Sr2Mg2ZnAu3Al4 (Cm)

Sr2Mg2ZnAu3Al4 was modelled from SrMgAg2Ga2 (P-3m1) by replacing Ag by Zn, then replacing 75% of the Zn by Au in an ordered pattern, then replacing Ga by Al.

r2SCAN: meta-GGA DFT (VASP), gave the structure
PBEsol: plane-wave DFT (VASP), relaxed for itself
SevenNet-l3i5: machine-learned potential, relaxed for itself

Computing times, on virtual CPUs of a shared Intel Xeon server
Method | k-points | One run
r2SCAN (VASP) | 7×5×7 | not given
r2SCAN (GPAW) | 7×5×7 | 14 min on 8 CPUs
PBEsol (VASP) | 7×5×7 | not given
MS-B86bl (VASP) | 7×5×7 | not given
SevenNet-l3i5 | n/a | under 1 s on 1 CPU
One run is the wall time to compute the 12-atom cell from scratch, at fixed geometry with those k-points, plus any analysis of its bands, orbitals and charges, which differs between methods.

In a related crystal, the density of states within 0.4 eV of E_F still moved on a denser k-mesh. The density of states is a broadened average over interpolated bands, and can be 20% or more from the value at the Fermi level itself.

data_Sr2Mg2ZnAu3Al4
_symmetry_space_group_name_H-M 'Cm'
_symmetry_Int_Tables_number 8
_cell_length_a 16.909
_cell_length_b 4.448
_cell_length_c 7.729
_cell_angle_alpha 90
_cell_angle_beta 117.16
_cell_angle_gamma 90
loop_
_atom_site_label
_atom_site_fract_x
_atom_site_fract_y
_atom_site_fract_z
Mg1 0.2487 0 0.2496
Mg2 0.7482 0 0.7475
Al1 0.3411 0 0.6752
Al2 0.8429 0 0.1768
Al3 0.6549 0 0.3211
Al4 0.1569 0 0.8233
Sr1 0.0005 0 0.9961
Sr2 0.4999 0 0.5039
Au1 0.1545 0 0.4881
Au2 0.6582 0 0.9907
Au3 0.8433 0 0.5109
Zn1 0.3507 0 0.0167

Formation energy (eV/atom): r2SCAN gives −0.542, PBEsol gives −0.496, SevenNet-l3i5 gives −0.471
Volume per atom (Å³): r2SCAN gives 21.55, PBEsol gives 21.17, SevenNet-l3i5 gives 21.98
Bulk modulus (GPa): SevenNet-l3i5 gives 54
Density of states within 0.4 eV of E_F (states/eV per atom): r2SCAN gives 0.33, PBEsol gives 0.38

It has no band gap in r2SCAN.

At 0 K, SevenNet-l3i5 finds no imaginary vibration in a supercell of 24 atoms.